Relaxed structures: TiMoS2Te2

Shear strain was applied to TiMoS2Te2 between [11-20] and [0001]. The strain is the decrease of the right angle between them, in hundredths of a radian. Only the atoms relaxed in the strained cells.

TiMoS2Te2 (P3m1), relaxed in rVV10 (our DFT code):
{"group": "P3m1", "cell": {"a": 3.491, "c": 13.153}, "sites": [["Mo", "1b", "1/3", "2/3", 0.2206], ["S", "1a", 0, 0, 0.1106], ["S", "1b", "1/3", "2/3", 0.8853], ["Te", "1a", 0, 0, 0.3649], ["Te", "1b", "1/3", "2/3", 0.6337], ["Ti", "1a", 0, 0, 0.7849]]}

TiMoS2Te2 (P3m1), relaxed in SCAN+rVV10 (VASP):
{"group": "P3m1", "cell": {"a": 3.422, "c": 13.19}, "sites": [["Mo", "1b", "1/3", "2/3", 0.2238], ["S", "1a", 0, 0, 0.1151], ["S", "1b", "1/3", "2/3", 0.8822], ["Te", "1a", 0, 0, 0.3646], ["Te", "1b", "1/3", "2/3", 0.6332], ["Ti", "1a", 0, 0, 0.781]]}

TiMoS2Te2 (P3m1), relaxed in HSE06+D3(BJ) (our DFT code):
{"group": "P3m1", "cell": {"a": 3.37, "c": 12.511}, "sites": [["Mo", "1b", "1/3", "2/3", 0.2235], ["S", "1a", 0, 0, 0.109], ["S", "1b", "1/3", "2/3", 0.8871], ["Te", "1a", 0, 0, 0.3716], ["Te", "1b", "1/3", "2/3", 0.6275], ["Ti", "1a", 0, 0, 0.7812]]}

TiMoS2Te2 (P3m1), relaxed in vdW-DF-cx (SIESTA):
{"group": "P3m1", "cell": {"a": 3.431, "c": 13.017}, "sites": [["Mo", "1b", "1/3", "2/3", 0.2206], ["S", "1a", 0, 0, 0.1095], ["S", "1b", "1/3", "2/3", 0.8873], ["Te", "1a", 0, 0, 0.367], ["Te", "1b", "1/3", "2/3", 0.6313], ["Ti", "1a", 0, 0, 0.7842]]}

TiMoS2Te2 (P3m1), +1.5% shear strain between [11-20] and [0001], relaxed in r2SCAN+D3(BJ) (our DFT code):
6
Lattice="1.7188 0.013 2.9771 1.7188 0.013 -2.9771 0.0971 13.0685 0" pbc="T T T"
Mo 0.047 2.898 0.004
S 3.482 11.582 -0.004
S 1.775 1.48 0.996
Te 1.753 4.771 0.996
Ti 1.769 10.25 0.989
Te 1.779 8.303 2.974

TiMoS2Te2 (P3m1), +1.5% shear strain between [11-20] and [0001], relaxed in rVV10 (our DFT code):
6
Lattice="1.7455 0.0131 3.0233 1.7455 0.0131 -3.0233 0.0987 13.1529 0" pbc="T T T"
Mo 0.053 2.901 0.005
Te 3.546 8.361 -0.005
S 3.532 11.67 -0.005
S 1.808 1.469 1.013
Te 1.785 4.813 1.013
Ti 1.79 10.336 1.003

TiMoS2Te2 (P3m1), +1.5% shear strain between [11-20] and [0001], relaxed in SCAN+rVV10 (VASP):
6
Lattice="1.7118 0.0132 2.965 1.7118 0.0132 -2.965 0.0967 13.2477 0" pbc="T T T"
Mo 0.059 2.963 -0.018
Te 3.473 8.426 0.016
S 3.455 11.709 0.018
S 1.783 1.542 0.969
Te 1.759 4.833 0.968
Ti 1.744 10.363 1.012

TiMoS2Te2 (P3m1), +1.5% shear strain between [11-20] and [0001], relaxed in HSE06+D3(BJ) (our DFT code):
6
Lattice="1.6848 0.0125 2.9182 1.6848 0.0125 -2.9182 0.0952 12.5119 0" pbc="T T T"
Mo 0.047 2.798 0.003
Te 3.426 7.875 -0.003
S 3.413 11.123 -0.004
S 1.74 1.379 0.976
Te 1.72 4.664 0.976
Ti 1.733 9.785 0.969

TiMoS2Te2 (P3m1), +3% shear strain between [11-20] and [0001], relaxed in r2SCAN+D3(BJ) (our DFT code):
6
Lattice="1.7188 0.026 2.9771 1.7188 0.026 -2.9771 0.1943 13.0685 0" pbc="T T T"
Mo 0.095 2.9 0.017
S 3.525 11.606 -0.018
S 1.833 1.496 1.01
Te 1.788 4.785 1.009
Ti 1.817 10.26 0.975
Te 1.839 8.314 2.961

TiMoS2Te2 (P3m1), +3% shear strain between [11-20] and [0001], relaxed in rVV10 (our DFT code):
6
Lattice="1.7455 0.0262 3.0233 1.7455 0.0262 -3.0233 0.1973 13.1529 0" pbc="T T T"
Mo 0.11 2.904 0.019
Te 3.598 8.385 -0.017
S 3.568 11.693 -0.02
S 1.874 1.485 1.028
Te 1.829 4.828 1.026
Ti 1.831 10.346 0.988

TiMoS2Te2 (P3m1), +3% shear strain between [11-20] and [0001], relaxed in SCAN+rVV10 (VASP):
6
Lattice="1.7118 0.0264 2.965 1.7118 0.0264 -2.965 0.1935 13.2477 0" pbc="T T T"
Mo 0.092 2.952 0.025
S 3.51 11.744 -0.03
S 1.823 1.543 1.013
Te 1.777 4.835 1.014
Ti 1.813 10.39 0.963
Te 1.837 8.438 2.945

TiMoS2Te2 (P3m1), +3% shear strain between [11-20] and [0001], relaxed in HSE06+D3(BJ) (our DFT code):
6
Lattice="1.6848 0.0249 2.9182 1.6848 0.0249 -2.9182 0.1904 12.5119 0" pbc="T T T"
Mo 0.097 2.8 0.013
Te 3.481 7.899 -0.011
S 3.452 11.145 -0.015
S 1.799 1.394 0.987
Te 1.758 4.678 0.985
Ti 1.777 9.795 0.959

TiMoS2Te2 (P3m1), +4.5% shear strain between [11-20] and [0001], relaxed in r2SCAN+D3(BJ) (our DFT code):
6
Lattice="1.7188 0.039 2.9771 1.7188 0.039 -2.9771 0.2914 13.0685 0" pbc="T T T"
Mo 0.153 2.904 0.039
S 3.556 11.627 -0.041
S 1.9 1.514 1.032
Te 1.833 4.802 1.03
Ti 1.855 10.269 0.952
Te 1.89 8.323 2.941

TiMoS2Te2 (P3m1), +4.5% shear strain between [11-20] and [0001], relaxed in rVV10 (our DFT code):
6
Lattice="1.7455 0.0393 3.0233 1.7455 0.0393 -3.0233 0.296 13.1529 0" pbc="T T T"
Mo 0.17 2.908 0.039
Te 3.649 8.407 -0.035
S 3.601 11.715 -0.042
S 1.943 1.503 1.048
Te 1.875 4.845 1.046
Ti 1.869 10.355 0.967

TiMoS2Te2 (P3m1), +4.5% shear strain between [11-20] and [0001], relaxed in SCAN+rVV10 (VASP):
6
Lattice="1.7118 0.0396 2.965 1.7118 0.0396 -2.965 0.2902 13.2477 0" pbc="T T T"
Mo 0.204 2.961 0.031
Te 3.548 8.481 -0.025
S 3.488 11.761 -0.038
S 1.946 1.567 1.022
Te 1.873 4.857 1.02
Ti 1.795 10.393 0.954

TiMoS2Te2 (P3m1), +4.5% shear strain between [11-20] and [0001], relaxed in HSE06+D3(BJ) (our DFT code):
6
Lattice="1.6848 0.0374 2.9182 1.6848 0.0374 -2.9182 0.2857 12.5119 0" pbc="T T T"
Mo 0.154 2.804 0.03
Te 3.53 7.92 -0.025
S 3.485 11.166 -0.034
Ti 1.816 9.803 0.942
S 1.864 1.411 1.004
Te 1.802 4.694 1.001

TiMoS2Te2 (P3m1), +4.5% shear strain between [11-20] and [0001], relaxed in vdW-DF-cx (SIESTA):
6
Lattice="1.7156 0.0389 2.9715 1.7156 0.0389 -2.9715 0.2909 13.0223 0" pbc="T T T"
Mo 0.165 2.879 0.029
Te 3.586 8.294 -0.024
S 3.545 11.626 -0.033
S 1.908 1.472 1.02
Te 1.84 4.823 1.018
Ti 1.837 10.245 0.961
